Relaxed structures: La2Pd3Ge5

One point defect at a time was put into La2Pd3Ge5: Ge vacancy (site 1 of 3); Ge-on-Pd antisite (5-fold site); Ge interstitial. The perfect cell has 40 atoms. Its lattice was held, and the atoms relaxed.

La2Pd3Ge5 (C2/c), relaxed in r2SCAN:
{"group": "C2/c", "cell": {"a": 11.99, "b": 12.251, "c": 6.244, "beta": 121.38}, "sites": [["Ge", "4e", 0, 0.2274, 0.25], ["Ge", "4e", 0, 0.2275, 0.75], ["Ge", "4e", 0, 0.4998, 0.75], ["Ge", "8f", 0.1512, 0.1084, 0.6512], ["La", "8f", 0.2335, 0.3713, 0.7333], ["Pd", "4e", 0, 0.0001, 0.75], ["Pd", "8f", 0.1092, 0.3612, 0.1094]]}

La2Pd3Ge5 (C2/c), relaxed in PBEsol:
{"group": "C2/c", "cell": {"a": 11.893, "b": 12.135, "c": 6.175, "beta": 121.28}, "sites": [["Ge", "4e", 0, 0.2267, 0.25], ["Ge", "4e", 0, 0.2268, 0.75], ["Ge", "4e", 0, 0.4999, 0.75], ["Ge", "8f", 0.1533, 0.1069, 0.1533], ["La", "8f", 0.2332, 0.3702, 0.2334], ["Pd", "4e", 0, 0.0001, 0.75], ["Pd", "8f", 0.1087, 0.3614, 0.6086]]}

A neutral Ge vacancy (site 1 of 3) in La2Pd3Ge5 (C2/c), 40-atom cell, relaxed in r2SCAN:
39
Lattice="5.1177 6.1254 3.1218 5.1177 -6.1254 3.1218 10.2355 0 -6.2437" pbc="T T T"
Pd 10.196 0.003 -4.661
Pd 14.226 -1.738 -3.085
Ge 11.802 -1.307 -3.147
Ge 8.661 1.337 -3.104
La 12.985 1.586 -3.127
Ge 13.802 4.788 -3.145
Ge 10.235 -2.754 -1.561
Pd 10.235 -0.014 -1.561
Ge 15.362 0.002 -1.648
Ge 10.235 2.77 -1.561
Ge 15.373 -3.365 -1.537
Ge 5.109 0.002 -1.474
Ge 15.335 3.369 -1.54
La 7.837 -4.545 0.001
Pd 11.31 -4.444 -0.001
Pd 6.245 -1.738 -0.037
Pd 16.448 -1.68 0.003
La 2.739 -1.591 0.004
La 12.971 -1.576 -0.01
Ge 8.669 -1.307 0.025
Ge 11.81 1.337 -0.017
La 7.486 1.586 0.005
La 17.751 1.58 -0.001
Pd 3.969 1.738 -0.042
Pd 14.279 1.681 0.001
Pd 9.141 4.445 -0.003
La 12.618 4.55 0.01
Ge 10.253 -2.757 1.54
Pd 10.275 0.003 1.539
Ge 10.216 2.76 1.537
Ge 5.118 -3.283 1.561
Ge 15.353 -0.004 1.561
Ge 5.118 3.257 1.561
Ge 6.659 -4.819 3.136
La 7.496 -1.591 3.117
Ge 11.787 -1.337 3.145
Ge 8.694 1.307 3.108
Pd 6.266 1.738 3.164
Pd 10.235 0.011 4.683

A neutral Ge vacancy (site 1 of 3) in La2Pd3Ge5 (C2/c), 40-atom cell, relaxed in PBEsol:
39
Lattice="5.0825 6.0674 3.0874 5.0825 -6.0674 3.0874 10.1649 0 -6.1748" pbc="T T T"
Pd 10.127 0.003 -4.607
Pd 14.151 -1.704 -3.086
Ge 11.744 -1.279 -3.113
Ge 8.582 1.309 -3.072
La 12.892 1.585 -3.092
Ge 13.681 4.768 -3.101
Ge 15.254 0.002 -1.629
Ge 15.259 -3.334 -1.532
Ge 10.165 -2.724 -1.544
Ge 5.076 0.002 -1.459
Pd 10.165 -0.013 -1.544
Ge 10.165 2.742 -1.544
Ge 15.235 3.337 -1.532
La 7.79 -4.485 0.004
Pd 11.231 -4.402 0.001
Pd 6.178 -1.704 -0.001
Pd 16.329 -1.663 -0.003
La 2.719 -1.596 0.005
La 12.884 -1.573 -0.014
Ge 8.586 -1.279 0.026
Ge 11.748 1.309 -0.015
La 7.438 1.585 0.005
La 17.622 1.583 -0.004
Pd 3.967 1.703 -0.009
Pd 14.181 1.665 -0.001
Pd 9.083 4.404 0.003
La 12.528 4.495 0.014
Ge 5.082 -3.291 1.544
Ge 10.177 -2.731 1.532
Pd 10.202 0.003 1.52
Ge 15.247 -0.004 1.544
Ge 10.153 2.733 1.532
Ge 5.082 3.264 1.544
Ge 6.643 -4.797 3.106
La 7.446 -1.596 3.083
Ge 11.732 -1.3 3.101
Ge 8.605 1.27 3.069
Pd 6.197 1.703 3.097
Pd 10.165 0.008 4.631

A neutral Ge-on-Pd antisite (5-fold site) in La2Pd3Ge5 (C2/c), 40-atom cell, relaxed in r2SCAN:
40
Lattice="5.1177 6.1254 3.1218 5.1177 -6.1254 3.1218 10.2355 0 -6.2437" pbc="T T T"
Pd 10.227 0.05 -4.646
Pd 14.254 -1.682 -3.106
Ge 11.793 -1.311 -3.083
Ge 8.662 1.348 -3.112
La 12.939 1.565 -3.115
Ge 13.854 4.767 -3.093
Ge 10.232 -2.776 -1.572
Ge 5.091 -0.017 -1.57
Pd 10.214 0.029 -1.552
Ge 10.223 2.785 -1.564
Ge 15.349 -3.333 -1.533
Ge 15.343 -0.034 -1.491
Ge 15.363 3.398 -1.472
La 7.864 -4.554 -0.009
Pd 11.335 -4.422 0
Pd 6.23 -1.728 -0.012
Pd 16.522 -1.724 0.017
La 12.94 -1.582 0.015
Ge 8.672 -1.348 -0.03
Ge 11.791 1.36 -0.013
La 7.484 1.559 -0.004
La 17.76 1.566 0.007
Pd 3.992 1.706 0.007
Pd 14.248 1.703 -0.016
Pd 9.08 4.419 -0.018
La 12.594 4.573 0.011
Ge 5.075 -0.03 1.505
Pd 10.248 -0.025 1.472
Ge 10.234 2.812 1.521
Ge 5.104 3.385 1.49
Ge 5.124 -3.317 1.583
Ge 10.219 -2.777 1.555
Ge 15.356 -0.015 1.556
Ge 6.66 -4.789 3.136
La 7.491 -1.567 3.107
Ge 11.767 -1.304 3.094
Ge 8.827 1.293 3.1
Ge 6.332 1.615 3.124
La 7.796 4.522 3.109
Pd 10.248 0.007 4.726

A neutral Ge-on-Pd antisite (5-fold site) in La2Pd3Ge5 (C2/c), 40-atom cell, relaxed in PBEsol:
40
Lattice="5.0825 6.0674 3.0874 5.0825 -6.0674 3.0874 10.1649 0 -6.1748" pbc="T T T"
Pd 10.155 0.042 -4.591
Pd 14.15 -1.671 -3.074
Ge 8.58 1.316 -3.077
La 12.851 1.565 -3.082
Ge 13.727 4.755 -3.058
Ge 11.73 -1.28 -3.05
Ge 10.162 -2.744 -1.553
Ge 5.054 -0.013 -1.552
Ge 15.241 -3.309 -1.517
Pd 10.143 0.024 -1.538
Ge 15.23 -0.041 -1.48
Ge 10.151 2.749 -1.545
Ge 15.254 3.37 -1.475
La 7.809 -4.496 -0.008
Pd 11.252 -4.382 0.001
Pd 6.186 -1.706 -0.015
Pd 16.399 -1.705 0.02
La 12.855 -1.581 0.015
Ge 8.594 -1.314 -0.028
Ge 11.736 1.324 -0.021
La 7.428 1.559 0.008
La 17.628 1.569 -0.007
Pd 3.968 1.692 0.01
Pd 14.156 1.687 -0.02
Pd 9.024 4.38 -0.016
La 12.508 4.514 0.011
Ge 10.15 -2.745 1.539
Ge 5.032 -0.036 1.49
Pd 10.184 -0.021 1.458
Ge 15.248 -0.011 1.54
Ge 10.175 2.776 1.498
Ge 5.067 3.358 1.49
Ge 5.099 -3.291 1.569
Ge 6.635 -4.765 3.108
La 7.442 -1.557 3.073
Ge 11.708 -1.273 3.059
Ge 8.759 1.274 3.067
Ge 6.286 1.594 3.088
La 7.742 4.458 3.074
Pd 10.183 0.002 4.673

A neutral Ge interstitial in La2Pd3Ge5 (C2/c), 40-atom cell, relaxed in r2SCAN:
41
Lattice="5.1177 6.1254 3.1218 5.1177 -6.1254 3.1218 10.2355 0 -6.2437" pbc="T T T"
Pd 10.251 -0.058 -4.745
Ge 8.73 1.358 -3.333
La 12.939 1.549 -3.152
Ge 13.784 4.81 -3.212
Pd 14.186 -1.692 -3.141
Ge 11.737 -1.362 -3.11
Ge 15.393 -3.331 -1.698
Ge 10.139 2.714 -1.653
Ge 10.19 -2.81 -1.577
Pd 10.166 -0.034 -1.584
Ge 15.307 -0.019 -1.589
Ge 15.338 3.35 -1.571
Ge 4.988 0.011 -1.527
Ge 7.479 0 -1.549
La 12.563 4.247 -0.418
Pd 16.431 -1.742 -0.115
La 7.889 -4.518 -0.028
Pd 11.374 -4.403 -0.019
Pd 6.3 -1.707 0.043
La 2.748 -1.56 0.043
La 12.956 -1.598 0.016
Ge 11.726 1.255 -0.025
Pd 14.202 1.647 -0.034
La 17.701 1.567 -0.005
Pd 9.139 4.44 -0.036
Pd 4.005 1.738 0.078
Ge 8.799 -1.398 0.195
La 7.532 1.871 0.429
Ge 15.366 -0.006 1.507
Ge 5.148 -3.307 1.586
Ge 5.143 0.006 1.604
Pd 10.243 0.074 1.638
Ge 10.308 2.83 1.579
Ge 5.102 3.392 1.639
Ge 10.357 -2.847 1.678
Ge 6.698 -4.784 3.096
La 7.529 -1.546 3.122
Ge 11.801 -1.245 3.15
Ge 8.723 1.373 3.233
Pd 6.232 1.711 3.215
Pd 10.253 0.024 4.707

A neutral Ge interstitial in La2Pd3Ge5 (C2/c), 40-atom cell, relaxed in PBEsol:
41
Lattice="5.0825 6.0674 3.0874 5.0825 -6.0674 3.0874 10.1649 0 -6.1748" pbc="T T T"
Pd 10.189 -0.058 -4.701
Ge 8.657 1.338 -3.329
Ge 13.665 4.785 -3.172
Pd 14.09 -1.671 -3.111
Ge 11.675 -1.329 -3.07
La 12.849 1.552 -3.112
Ge 15.295 -3.301 -1.682
Ge 10.121 -2.782 -1.553
Pd 10.081 -0.034 -1.569
Ge 15.199 -0.018 -1.568
Ge 10.065 2.679 -1.632
Ge 15.227 3.321 -1.551
Ge 4.922 0.01 -1.512
Ge 7.44 -0.003 -1.534
La 12.476 4.196 -0.406
Pd 16.315 -1.722 -0.103
La 7.829 -4.461 -0.027
Pd 11.295 -4.38 -0.002
Pd 6.256 -1.674 0.024
La 2.724 -1.566 0.038
La 12.866 -1.596 0.016
Ge 11.665 1.223 -0.031
Pd 14.106 1.63 -0.026
La 17.575 1.569 -0.012
Pd 9.081 4.393 -0.042
Pd 3.98 1.724 0.08
Ge 8.731 -1.385 0.219
La 7.478 1.864 0.422
Ge 15.266 -0.004 1.498
Ge 5.117 -3.275 1.559
Ge 5.11 0.007 1.579
Pd 10.177 0.073 1.628
Ge 10.239 2.796 1.556
Ge 5.066 3.367 1.622
Ge 10.3 -2.815 1.667
Ge 6.673 -4.759 3.056
La 7.47 -1.544 3.093
Ge 11.745 -1.215 3.121
Ge 8.64 1.347 3.195
Pd 6.185 1.691 3.175
Pd 10.181 0.025 4.653
